Computed properties of HfCoB (P-62m)

HfCoB was modelled from HfFeB (P-62m; itself made from TaFeB by substitution) by replacing Fe by Co.

Method
The geometry is from PBEsol (VASP, 520 eV cutoff) under symmetry constraints. Single-point runs followed with r2SCAN (GPAW). Values from the machine-learned potential MACE-MPA-0 follow a separate relaxation.

Computing times, on virtual CPUs of a shared server
Method | k-points | One run
PBEsol (VASP) | 6×6×10 | not given
r2SCAN (GPAW) | 6×6×10 | 2.5 min on 6 CPUs
MACE-MPA-0 | n/a | under 1 s on 1 CPU
One run is the wall time to compute the 9-atom cell from scratch, at fixed geometry with those k-points, plus any analysis of its bands, orbitals and charges, which differs between methods.

The density of states is a broadened average over interpolated bands, and can be 20% or more from the value at the Fermi level itself. The properties listed below are for a state with no moment on Co.

Properties
Formation energy (eV/atom): PBEsol gives −0.726, MACE-MPA-0 gives −0.670
Volume per atom (Å³): PBEsol gives 11.45, MACE-MPA-0 gives 11.74
Bulk modulus (GPa): MACE-MPA-0 gives 210
Density of states at E_F (states/eV per atom): PBEsol gives 0.35, r2SCAN gives 0.28

It has no band gap in PBEsol, and the states at the Fermi level are mainly Co d.

Stability
At 0 K, MACE-MPA-0 finds no imaginary vibration in a supercell of 18 atoms.

Structure
The crystal is hexagonal (P-62m). Its primitive cell in POSCAR format:
HfCoB
1.0
6.0096 0 0
-3.0048 5.2045 0
0 0 3.2951
B Co Hf
3 3 3
Direct
0.3333 0.6667 0
0.6667 0.3333 0
0 0 0.5
0.7655 0 0
0 0.7655 0
0.2345 0.2345 0
0.4126 0 0.5
0 0.4126 0.5
0.5874 0.5874 0.5